Relaxed structures: Mn2AgSnSe4

In Mn2AgSnSe4, one Sn atom in 4 was replaced by Ga, In or Pb. All runs used one cell of 32 atoms, in which the atoms and the lattice relaxed.

Mn2AgSnSe4 (I-42m), spin-polarized, relaxed in PBEsol:
{"group": "I-42m", "cell": {"a": 5.858, "c": 11.862}, "sites": [["Ag", "2a", 0, 0, 0], ["Mn", "4d", 0, 0.5, 0.25], ["Se", "8i", 0.2415, 0.2415, 0.8606], ["Sn", "2b", 0, 0, 0.5]]}

Ga substituting for Sn in Mn2AgSnSe4 (I-42m), 1 in 4, spin-polarized, relaxed in PBEsol:
{"group": "I-4m2", "cell": {"a": 8.239, "c": 23.486}, "sites": [["Ag", "4e", 0, 0, 0.2608], ["Ag", "4f", 0, 0.5, 0.5021], ["Ga", "2a", 0, 0, 0], ["Mn", "16j", 0.2398, 0.2446, 0.1232], ["Se", "8i", 0, 0.2351, 0.1862], ["Se", "8i", 0, 0.2358, 0.9378], ["Se", "8i", 0, 0.2533, 0.6746], ["Se", "8i", 0, 0.2645, 0.428], ["Sn", "2b", 0, 0, 0.5], ["Sn", "2c", 0, 0.5, 0.25], ["Sn", "2d", 0, 0.5, 0.75]]}

In substituting for Sn in Mn2AgSnSe4 (I-42m), 1 in 4, spin-polarized, relaxed in PBEsol:
{"group": "I-4m2", "cell": {"a": 8.282, "c": 23.637}, "sites": [["Ag", "4e", 0, 0, 0.2566], ["Ag", "4f", 0, 0.5, 0.5013], ["In", "2a", 0, 0, 0], ["Mn", "16j", 0.2438, 0.2491, 0.1248], ["Se", "8i", 0, 0.2391, 0.1851], ["Se", "8i", 0, 0.2488, 0.9327], ["Se", "8i", 0, 0.2489, 0.6775], ["Se", "8i", 0, 0.264, 0.4284], ["Sn", "2b", 0, 0, 0.5], ["Sn", "2c", 0, 0.5, 0.25], ["Sn", "2d", 0, 0.5, 0.75]]}

Pb substituting for Sn in Mn2AgSnSe4 (I-42m), 1 in 4, spin-polarized, relaxed in PBEsol:
{"group": "I-4m2", "cell": {"a": 8.27, "c": 23.881}, "sites": [["Ag", "4e", 0, 0, 0.2418], ["Ag", "4f", 0, 0.5, 0.5097], ["Mn", "16j", 0.2396, 0.2423, 0.3741], ["Pb", "2a", 0, 0, 0], ["Se", "8i", 0, 0.2288, 0.6838], ["Se", "8i", 0, 0.2558, 0.1799], ["Se", "8i", 0, 0.2606, 0.9199], ["Se", "8i", 0, 0.2623, 0.4367], ["Sn", "2b", 0, 0, 0.5], ["Sn", "2c", 0, 0.5, 0.25], ["Sn", "2d", 0, 0.5, 0.75]]}

Pb substituting for Sn in Mn2AgSnSe4 (I-42m), 1 in 4, spin-polarized, relaxed in r2SCAN:
{"group": "I-4m2", "cell": {"a": 8.49, "c": 24.156}, "sites": [["Ag", "4e", 0, 0, 0.2397], ["Ag", "4f", 0, 0.5, 0.5119], ["Mn", "16j", 0.2388, 0.2398, 0.626], ["Pb", "2a", 0, 0, 0], ["Se", "8i", 0, 0.2257, 0.685], ["Se", "8i", 0, 0.2562, 0.4399], ["Se", "8i", 0, 0.2562, 0.9204], ["Se", "8i", 0, 0.2644, 0.1821], ["Sn", "2b", 0, 0, 0.5], ["Sn", "2c", 0, 0.5, 0.25], ["Sn", "2d", 0, 0.5, 0.75]]}
